Relaxed structures: YPdGeSi

Biaxial strain was applied to YPdGeSi in the (010) plane. Positive strain is tensile. Indices refer to the conventional cell of the ordered crystal (Cmcm). The atoms and the rest of the lattice relaxed, so that the only stress is the imposed one.

YPdGeSi (Cmcm), +0.5% biaxial strain in the (010) plane, relaxed in r2SCAN (VASP):
{"group": "Cmcm", "cell": {"a": 4.117, "b": 17.216, "c": 4.227}, "sites": [["Ge", "4c", 0, 0.4632, 0.75], ["Pd", "4c", 0, 0.3211, 0.75], ["Si", "4c", 0, 0.252, 0.25], ["Y", "4c", 0, 0.106, 0.75]]}

YPdGeSi (Cmcm), +0.5% biaxial strain in the (010) plane, relaxed in PBEsol (GPAW):
{"group": "Cmcm", "cell": {"a": 4.074, "b": 17.058, "c": 4.228}, "sites": [["Ge", "4c", 0, 0.4633, 0.75], ["Pd", "4c", 0, 0.3215, 0.75], ["Si", "4c", 0, 0.2527, 0.25], ["Y", "4c", 0, 0.1064, 0.75]]}

YPdGeSi (Cmcm), +1% biaxial strain in the (010) plane, relaxed in r2SCAN (VASP):
{"group": "Cmcm", "cell": {"a": 4.137, "b": 17.116, "c": 4.248}, "sites": [["Ge", "4c", 0, 0.4634, 0.75], ["Pd", "4c", 0, 0.3205, 0.75], ["Si", "4c", 0, 0.252, 0.25], ["Y", "4c", 0, 0.1066, 0.75]]}

YPdGeSi (Cmcm), +1% biaxial strain in the (010) plane, relaxed in PBEsol (GPAW):
{"group": "Cmcm", "cell": {"a": 4.095, "b": 16.953, "c": 4.249}, "sites": [["Ge", "4c", 0, 0.4635, 0.75], ["Pd", "4c", 0, 0.3209, 0.75], ["Si", "4c", 0, 0.2527, 0.25], ["Y", "4c", 0, 0.107, 0.75]]}

YPdGeSi (Cmcm), +1.5% biaxial strain in the (010) plane, relaxed in r2SCAN (VASP):
{"group": "Cmcm", "cell": {"a": 4.158, "b": 17.017, "c": 4.27}, "sites": [["Ge", "4c", 0, 0.4635, 0.75], ["Pd", "4c", 0, 0.32, 0.75], ["Si", "4c", 0, 0.2519, 0.25], ["Y", "4c", 0, 0.1071, 0.75]]}

YPdGeSi (Cmcm), +1.5% biaxial strain in the (010) plane, relaxed in PBEsol (GPAW):
{"group": "Cmcm", "cell": {"a": 4.115, "b": 16.853, "c": 4.27}, "sites": [["Ge", "4c", 0, 0.4637, 0.75], ["Pd", "4c", 0, 0.3204, 0.75], ["Si", "4c", 0, 0.2526, 0.25], ["Y", "4c", 0, 0.1076, 0.75]]}

YPdGeSi (Cmcm), +1.5% biaxial strain in the (010) plane, other dimensions held, relaxed in r2SCAN (VASP):
{"group": "Cmcm", "cell": {"a": 4.158, "b": 17.317, "c": 4.27}, "sites": [["Ge", "4c", 0, 0.463, 0.75], ["Pd", "4c", 0, 0.3204, 0.75], ["Si", "4c", 0, 0.252, 0.25], ["Y", "4c", 0, 0.1067, 0.75]]}

YPdGeSi (Cmcm), +1.5% biaxial strain in the (010) plane, other dimensions held, relaxed in PBEsol (GPAW):
{"group": "Cmcm", "cell": {"a": 4.115, "b": 17.167, "c": 4.27}, "sites": [["Ge", "4c", 0, 0.4631, 0.75], ["Pd", "4c", 0, 0.3209, 0.75], ["Si", "4c", 0, 0.2527, 0.25], ["Y", "4c", 0, 0.1073, 0.75]]}
